Relaxed structures: Zr3GeO8

One point defect at a time was put into Zr3GeO8: Ge-on-Zr antisite (4-fold site); O interstitial; Li interstitial. The perfect cell has 24 atoms. Its lattice was held, and the atoms relaxed.

Zr3GeO8 (I-42m), relaxed in r2SCAN+D3(BJ):
{"group": "I-42m", "cell": {"a": 5.004, "c": 10.456}, "sites": [["Ge", "2a", 0, 0, 0], ["O", "8i", 0.1964, 0.1964, 0.3406], ["O", "8i", 0.2132, 0.2132, 0.0891], ["Zr", "2b", 0, 0, 0.5], ["Zr", "4d", 0, 0.5, 0.25]]}

A neutral Ge-on-Zr antisite (4-fold site) in Zr3GeO8 (I-42m), 24-atom cell, relaxed in r2SCAN:
24
Lattice="-2.5075 2.5075 5.2468 2.5075 -2.5075 5.2468 5.0151 5.0151 0" pbc="T T T"
O 3.51 3.424 1.673
O 1.341 1.643 1.791
Ge 0 2.508 2.646
Zr 2.508 0 2.68
O 4.09 0.992 3.542
O -0.866 1.182 3.495
O 0.866 3.834 3.495
O 5.94 4.023 3.542
O 3.463 3.754 4.299
O 1.637 1.252 4.424
Ge 2.519 2.553 5.239
Ge 2.496 7.477 5.239
Zr 0.074 0.003 5.254
Zr 4.941 -0.003 5.254
O 3.789 1.652 6.094
O 6.241 3.363 6.094
O -1.298 1.536 6.164
O 1.298 3.479 6.164
O 4.012 4.099 6.92
O 1.167 0.865 7.037
Zr 5.015 2.508 7.807
Zr 2.508 5.015 7.854
O 4.06 3.768 9.546
O 0.87 1.256 9.67

A neutral Ge-on-Zr antisite (4-fold site) in Zr3GeO8 (I-42m), 24-atom cell, relaxed in PBEsol:
24
Lattice="-2.4999 2.4999 5.2146 2.4999 -2.4999 5.2146 4.9997 4.9997 0" pbc="T T T"
O 3.506 3.423 1.652
O 1.343 1.626 1.768
Ge 0 2.5 2.63
Zr 2.5 0 2.664
O 4.071 0.995 3.53
O -0.878 1.173 3.488
O 0.878 3.827 3.488
O 5.928 4.004 3.53
O 3.465 3.746 4.26
O 1.62 1.245 4.38
Zr 0.07 0.001 5.221
Zr 4.93 -0.001 5.221
Ge 2.508 2.546 5.206
Ge 2.491 7.453 5.206
O -1.289 1.519 6.141
O 3.777 1.634 6.071
O 6.223 3.366 6.071
O 1.289 3.48 6.141
O 3.993 4.077 6.866
O 1.157 0.874 6.983
Zr 5 2.5 7.76
Zr 2.5 5 7.806
O 4.035 3.753 9.475
O 0.88 1.255 9.595

A neutral Ge-on-Zr antisite (4-fold site) in Zr3GeO8 (I-42m), 24-atom cell, relaxed in r2SCAN+D3(BJ):
24
Lattice="-2.502 2.502 5.2281 2.502 -2.502 5.2281 5.0039 5.0039 0" pbc="T T T"
O 3.504 3.417 1.664
O 1.337 1.638 1.781
Ge 0 2.502 2.636
Zr 2.502 0 2.669
O 4.08 0.991 3.532
O -0.865 1.18 3.486
O 0.865 3.824 3.486
O 5.928 4.013 3.532
O 3.456 3.746 4.281
O 1.633 1.251 4.403
Zr 0.073 0.005 5.235
Zr 4.931 -0.005 5.235
Ge 2.513 2.547 5.22
Ge 2.491 7.461 5.22
O -1.295 1.533 6.145
O 3.778 1.647 6.077
O 6.23 3.357 6.077
O 1.295 3.471 6.145
O 4.002 4.088 6.892
O 1.165 0.864 7.009
Zr 5.004 2.502 7.781
Zr 2.502 5.004 7.827
O 4.05 3.76 9.509
O 0.869 1.251 9.631

A neutral O interstitial in Zr3GeO8 (I-42m), 24-atom cell, relaxed in r2SCAN:
25
Lattice="-2.5075 2.5075 5.2468 2.5075 -2.5075 5.2468 5.0151 5.0151 0" pbc="T T T"
Zr 2.459 2.473 0.052
O 1.527 1.524 1.731
O 3.462 3.407 1.703
Zr 2.473 4.897 2.638
Zr 2.429 0.053 2.729
O 0.945 4.031 3.603
O 5.91 4.012 3.554
O 3.892 6.086 3.611
O 3.966 1.002 3.666
O 1.344 1.506 4.346
O 3.518 3.602 4.323
Ge 2.679 7.213 4.996
Ge 2.481 2.509 5.268
Zr 4.977 5.012 5.254
O 1.858 -0.557 5.904
O 6.513 3.085 6.111
O 3.574 1.478 6.231
O 1.509 3.645 6.212
O 3.546 6.297 6.19
O 4.159 4.01 6.94
O 0.932 1.173 7.016
Zr 2.459 0.082 7.883
Zr 2.527 4.931 7.853
O 3.881 3.837 9.478
O 1.13 0.994 9.579

A neutral O interstitial in Zr3GeO8 (I-42m), 24-atom cell, relaxed in PBEsol:
25
Lattice="-2.4999 2.4999 5.2146 2.4999 -2.4999 5.2146 4.9997 4.9997 0" pbc="T T T"
Zr 2.447 2.466 0.051
O 1.525 1.519 1.717
O 3.46 3.409 1.679
Zr 2.46 4.879 2.621
Zr 2.419 0.045 2.707
O 5.894 3.997 3.54
O 0.946 4.012 3.594
O 3.87 6.07 3.603
O 3.938 1.006 3.656
O 1.322 1.496 4.305
O 3.514 3.593 4.282
Ge 2.677 7.181 4.958
Ge 2.47 2.495 5.234
Zr 4.968 4.991 5.227
O 1.871 -0.546 5.859
O 6.493 3.088 6.077
O 3.57 1.466 6.21
O 1.499 3.64 6.188
O 3.548 6.281 6.176
O 4.14 3.995 6.895
O 0.941 1.17 6.956
Zr 2.456 0.077 7.836
Zr 2.514 4.916 7.81
O 3.85 3.82 9.41
O 1.129 1.002 9.502

A neutral O interstitial in Zr3GeO8 (I-42m), 24-atom cell, relaxed in r2SCAN+D3(BJ):
25
Lattice="-2.502 2.502 5.2281 2.502 -2.502 5.2281 5.0039 5.0039 0" pbc="T T T"
Zr 2.452 2.467 0.051
O 1.525 1.519 1.723
O 3.458 3.405 1.691
Zr 2.466 4.886 2.629
Zr 2.422 0.048 2.718
O 5.896 4.001 3.546
O 0.943 4.02 3.595
O 3.882 6.071 3.603
O 3.952 1 3.658
O 1.337 1.504 4.326
O 3.511 3.591 4.304
Ge 2.673 7.197 4.979
Ge 2.475 2.502 5.249
Zr 4.969 5.001 5.237
O 1.869 -0.548 5.87
O 6.502 3.088 6.09
O 3.565 1.475 6.214
O 1.505 3.634 6.195
O 3.539 6.287 6.175
O 4.147 4.001 6.915
O 0.929 1.166 6.985
Zr 2.519 4.92 7.828
Zr 2.455 0.078 7.854
O 3.868 3.829 9.444
O 1.128 0.991 9.538

A neutral Li interstitial in Zr3GeO8 (I-42m), 24-atom cell, spin-polarized, relaxed in r2SCAN:
25
Lattice="-2.5075 2.5075 5.2468 2.5075 -2.5075 5.2468 5.0151 5.0151 0" pbc="T T T"
O 3.543 3.55 1.646
O 1.528 1.587 1.693
Zr 0 2.508 2.71
Zr 5.015 2.508 2.655
O 0.985 -0.946 3.561
O 4.03 0.946 3.561
O 1.024 4.013 3.597
O 3.991 6.017 3.597
O 1.469 1.404 4.346
O 3.588 3.501 4.255
Li 2.508 0 5.236
Ge 2.51 2.534 5.25
Zr 0.127 5.038 5.249
Zr 4.888 4.992 5.249
Ge 2.505 7.496 5.25
O 1.496 -1.395 6.169
O 3.52 1.395 6.169
O -1.412 1.495 6.207
O 1.412 3.52 6.207
O 0.98 0.92 6.94
O 3.98 3.972 6.893
Zr 0 2.508 7.771
Zr 5.015 2.508 7.867
O 3.934 4.021 9.502
O 1.039 1.104 9.593

A neutral Li interstitial in Zr3GeO8 (I-42m), 24-atom cell, spin-polarized, relaxed in PBEsol:
25
Lattice="-2.4999 2.4999 5.2146 2.4999 -2.4999 5.2146 4.9997 4.9997 0" pbc="T T T"
O 3.533 3.533 1.614
O 1.514 1.577 1.65
Zr 5 2.5 2.649
Zr 0 2.5 2.702
O 0.986 -0.942 3.573
O 4.014 0.942 3.573
O 1.028 4.005 3.596
O 3.972 5.994 3.596
O 3.568 3.536 4.217
O 1.453 1.4 4.307
Li 2.5 0 5.206
Ge 2.501 2.542 5.217
Zr 0.108 5.023 5.216
Zr 4.892 4.977 5.216
Ge 2.498 7.458 5.217
O 1.475 -1.394 6.141
O 3.525 1.394 6.141
O -1.42 1.445 6.187
O 1.42 3.554 6.187
O 3.966 3.967 6.829
O 0.986 0.923 6.865
Zr 0 2.5 7.716
Zr 5 2.5 7.796
O 3.932 3.963 9.432
O 1.047 1.1 9.522

A neutral Li interstitial in Zr3GeO8 (I-42m), 24-atom cell, spin-polarized, relaxed in r2SCAN+D3(BJ):
25
Lattice="-2.502 2.502 5.2281 2.502 -2.502 5.2281 5.0039 5.0039 0" pbc="T T T"
O 3.538 3.546 1.634
O 1.525 1.583 1.683
Zr 5.004 2.502 2.643
Zr 0 2.502 2.701
O 0.984 -0.944 3.554
O 4.02 0.944 3.554
O 1.023 4.002 3.589
O 3.981 6.006 3.589
O 3.58 3.494 4.234
O 1.465 1.401 4.328
Li 2.502 0 5.218
Ge 2.505 2.53 5.231
Zr 0.126 5.028 5.23
Zr 4.878 4.98 5.23
Ge 2.499 7.478 5.231
O 1.492 -1.392 6.15
O 3.512 1.392 6.15
O -1.41 1.49 6.189
O 1.41 3.513 6.189
O 0.977 0.918 6.911
O 3.968 3.96 6.862
Zr 0 2.502 7.744
Zr 5.004 2.502 7.84
O 3.926 4.012 9.462
O 1.037 1.101 9.556
